Computed properties of ScNbMo2Fe2 (Imm2)

The starting structure is that of HfFe2 (Fd-3m), with Hf replaced by equal parts of Sc and Nb and half of the Fe replaced by Mo in one ordered arrangement.

How was it computed?
We optimised the atoms and lattice with plane-wave PBEsol in GPAW, keeping the symmetry. For comparison we relaxed it with the machine-learned potential SevenNet-l3i5 and PW91 (VASP).

Computing times, on virtual CPUs of a shared server
Method | k-points | One run
PBEsol (GPAW) | 9×9×9 | 2.1 min on 6 CPUs
PW91 (VASP) | 9×9×9 | not given
TPSS (VASP) | 9×9×9 | not given
SevenNet-l3i5 | n/a | under 1 s on 1 CPU
One run is the wall time to compute the 6-atom cell from scratch, at fixed geometry with those k-points, plus any analysis of its bands, orbitals and charges, which differs between methods.

The density of states is a broadened average over interpolated bands, and can be 20% or more from the value at the Fermi level itself. The properties listed below are for a state with no moment on Fe.

Where are the atoms?
The crystal is orthorhombic, Imm2 (No. 44), with a = 5.040 Å, b = 5.158 Å, c = 6.870 Å. Its sites are Sc 2b (1/2, 0, 0.255); Fe 4d (0, 0.249, 0.124); Nb 2a (0, 0, 0.498); Mo 4c (0.251, 0, 0.874).

What does the calculation predict?
Property | PBEsol | SevenNet-l3i5 | PW91
Formation energy (eV/atom) | −0.064 | −0.142 | −0.070
Volume per atom (Å³) | 14.88 | 15.58 | 15.40
Bulk modulus (GPa) | n/a | 180 | n/a
Density of states at E_F (states/eV per atom) | 1.08 | n/a | 1.10
Highest phonon at Γ (cm⁻¹) | n/a | 317 | n/a

It has no band gap in PBEsol, and the states at the Fermi level are mainly Fe d and Mo d.

What is known of its stability?
At 0 K, local-orbital PBE in the program SIESTA finds no imaginary vibration at the zone centre.